Relaxed structures: CaCl2

Films of CaCl2 were cut with (110), (111) or (311) faces. Each has the bulk's composition, and bare surfaces. The in-plane lattice was held at the bulk's, and all atoms relaxed.

The (111) surface of CaCl2 (Fm-3m), 7.6 Å film, relaxed in PBEsol (Quantum ESPRESSO):
6
Lattice="4.6839 0 0 -2.3419 4.0563 0 0 0 18.7355" pbc="T T F"
Cl 0 0 6.412
Ca 0 2.704 7.495
Cl 2.342 1.352 8.416
Cl 0 2.704 10.32
Ca 2.342 1.352 11.24
Cl 0 0 12.324

The (311) surface of CaCl2 (Fm-3m), 10.0 Å film, relaxed in PBEsol (Quantum ESPRESSO):
15
Lattice="4.6839 0 0 -2.3419 7.7673 0 0 0 21.9858" pbc="T T F"
Cl 0 4.754 5.991
Cl 0 0.2 6.107
Ca 0 2.56 7.362
Ca 0 6.906 7.503
Cl 2.342 1.777 8.36
Cl 2.342 6.861 9.17
Cl 0 4.215 9.537
Ca 2.342 4.943 10.993
Cl 0 5.67 12.449
Cl 2.342 3.025 12.816
Cl 0 0.341 13.625
Ca 0 2.98 14.483
Ca 0 7.325 14.624
Cl 2.342 1.918 15.879
Cl 0 5.132 15.995
